Relaxed structures: Ga4PAs2Sb

In Ga4PAs2Sb, every Sb atom was replaced by N or Bi. Each began in the structure of Ga4PAs2Sb, and the atoms and the lattice relaxed within its symmetry.

Ga4PAs2Sb (Amm2), relaxed in r2SCAN (our DFT code):
{"group": "Amm2", "cell": {"a": 4.053, "b": 8.118, "c": 11.472}, "sites": [["As", "4d", 0, 0.2498, 0.6253], ["Ga", "2a", 0, 0, 0.0101], ["Ga", "2a", 0, 0, 0.4945], ["Ga", "4e", 0.5, 0.236, 0.2481], ["P", "2b", 0.5, 0, 0.374], ["Sb", "2b", 0.5, 0, 0.8747]]}

Ga4PAs2Sb (Amm2), relaxed in rev-vdW-DF2 (VASP):
{"group": "Amm2", "cell": {"a": 4.081, "b": 8.176, "c": 11.554}, "sites": [["As", "4d", 0, 0.2495, 0.6253], ["Ga", "2a", 0, 0, 0.0102], ["Ga", "2a", 0, 0, 0.494], ["Ga", "4e", 0.5, 0.2359, 0.2483], ["P", "2b", 0.5, 0, 0.3739], ["Sb", "2b", 0.5, 0, 0.8747]]}

Ga4PAs2Sb (Amm2), relaxed in r2SCAN+rVV10 (our DFT code):
{"group": "Amm2", "cell": {"a": 4.038, "b": 8.088, "c": 11.429}, "sites": [["As", "4d", 0, 0.2495, 0.6252], ["Ga", "2a", 0, 0, 0.0103], ["Ga", "2a", 0, 0, 0.4944], ["Ga", "4e", 0.5, 0.236, 0.248], ["P", "2b", 0.5, 0, 0.3741], ["Sb", "2b", 0.5, 0, 0.8747]]}

Ga4PAs2Sb (Amm2), relaxed in LDA (CP2K):
{"group": "Amm2", "cell": {"a": 4.015, "b": 8.042, "c": 11.368}, "sites": [["As", "4d", 0, 0.2494, 0.6252], ["Ga", "2a", 0, 0, 0.0099], ["Ga", "2a", 0, 0, 0.4942], ["Ga", "4e", 0.5, 0.2361, 0.2483], ["P", "2b", 0.5, 0, 0.3741], ["Sb", "2b", 0.5, 0, 0.8746]]}

Ga4PAs2N (Amm2), relaxed in r2SCAN (our DFT code):
{"group": "Amm2", "cell": {"a": 3.772, "b": 7.546, "c": 10.667}, "sites": [["As", "4d", 0, 0.2492, 0.1259], ["Ga", "2a", 0, 0, 0.4956], ["Ga", "2a", 0, 0, 0.9761], ["Ga", "4e", 0.5, 0.223, 0.7656], ["N", "2b", 0.5, 0, 0.8728], ["P", "2b", 0.5, 0, 0.3726]]}

Ga4PAs2Bi (Amm2), relaxed in PBEsol (our DFT code):
{"group": "Amm2", "cell": {"a": 4.067, "b": 8.188, "c": 11.581}, "sites": [["As", "4d", 0, 0.2491, 0.6254], ["Bi", "2b", 0.5, 0, 0.8734], ["Ga", "2a", 0, 0, 0.0151], ["Ga", "2a", 0, 0, 0.4937], ["Ga", "4e", 0.5, 0.2312, 0.2466], ["P", "2b", 0.5, 0, 0.3738]]}

Ga4PAs2Bi (Amm2), relaxed in rev-vdW-DF2 (VASP):
{"group": "Amm2", "cell": {"a": 4.106, "b": 8.272, "c": 11.701}, "sites": [["As", "4d", 0, 0.2495, 0.6254], ["Bi", "2b", 0.5, 0, 0.8733], ["Ga", "2a", 0, 0, 0.0151], ["Ga", "2a", 0, 0, 0.4935], ["Ga", "4e", 0.5, 0.2311, 0.2468], ["P", "2b", 0.5, 0, 0.3736]]}

Ga4PAs2Bi (Amm2), relaxed in r2SCAN+rVV10 (our DFT code):
{"group": "Amm2", "cell": {"a": 4.068, "b": 8.166, "c": 11.538}, "sites": [["As", "4d", 0, 0.2494, 0.6254], ["Bi", "2b", 0.5, 0, 0.874], ["Ga", "2a", 0, 0, 0.0143], ["Ga", "2a", 0, 0, 0.4941], ["Ga", "4e", 0.5, 0.2322, 0.2465], ["P", "2b", 0.5, 0, 0.3738]]}

Ga4PAs2Bi (Amm2), relaxed in LDA (CP2K):
{"group": "Amm2", "cell": {"a": 4.041, "b": 8.117, "c": 11.48}, "sites": [["As", "4d", 0, 0.2494, 0.6254], ["Bi", "2b", 0.5, 0, 0.8737], ["Ga", "2a", 0, 0, 0.0139], ["Ga", "2a", 0, 0, 0.4939], ["Ga", "4e", 0.5, 0.232, 0.2468], ["P", "2b", 0.5, 0, 0.374]]}
